Relaxed structures: Hg2AsI

Films of Hg2AsI with (11-20) faces were cut to different thicknesses. Each has the bulk's composition, and bare surfaces. Indices refer to the conventional cell of the ordered crystal (R3m). The in-plane lattice was held at the bulk's, and all atoms relaxed.

Hg2AsI (R3m), relaxed in LDA:
{"group": "R3m", "cell": {"a": 4.436, "c": 22.331}, "sites": [["As", "3a", 0, 0, 0.6345], ["Hg", "3a", 0, 0, 0.5224], ["Hg", "3a", 0, 0, 0.973], ["I", "3a", 0, 0, 0.1201]]}

The (11-20) surface of Hg2AsI (R3m), 4.4 Å film, relaxed in LDA:
8
Lattice="7.8721 -0.0001 0 -2.5002 7.266 0 0 0 15.2182" pbc="T T F"
As 6.665 1.066 6.017
I 1.068 4.761 6.783
Hg 4.475 0.263 6.885
Hg 6.314 2.992 7.586
Hg 5.064 6.625 7.632
Hg 3.225 3.896 8.334
I 2.318 1.128 8.435
As 5.415 4.699 9.201

The (11-20) surface of Hg2AsI (R3m), 6.7 Å film, relaxed in LDA:
12
Lattice="7.8721 -0.0001 0 -2.5002 7.266 0 0 0 17.4364" pbc="T T F"
As 6.924 1.079 6.216
I 0.991 4.616 6.585
Hg 2.455 6.9 6.604
Hg 5.931 3.195 7.145
Hg 7.346 0.637 8.718
I 2.639 0.894 8.718
Hg 2.915 3.682 8.718
As 5.069 4.988 8.718
Hg 5.931 3.195 10.292
Hg 2.455 6.9 10.833
I 0.991 4.616 10.852
As 6.924 1.079 11.22

The (11-20) surface of Hg2AsI (R3m), 8.9 Å film, relaxed in LDA:
16
Lattice="7.8721 -0.0001 0 -2.5002 7.266 0 0 0 19.6547" pbc="T T F"
As 6.927 0.969 6.154
Hg 2.448 6.829 6.552
I 1.02 4.561 6.782
Hg 6.033 3.019 7.255
I 2.528 0.956 8.577
Hg 7.237 0.41 8.669
As 5.292 4.915 8.696
Hg 3.061 3.773 8.868
Hg 4.311 0.14 10.787
As 6.543 1.282 10.959
Hg 5.987 4.043 10.985
I 1.278 4.589 11.078
Hg 4.782 6.652 12.399
I 2.27 0.928 12.872
Hg 3.698 3.196 13.102
As 5.677 4.602 13.501
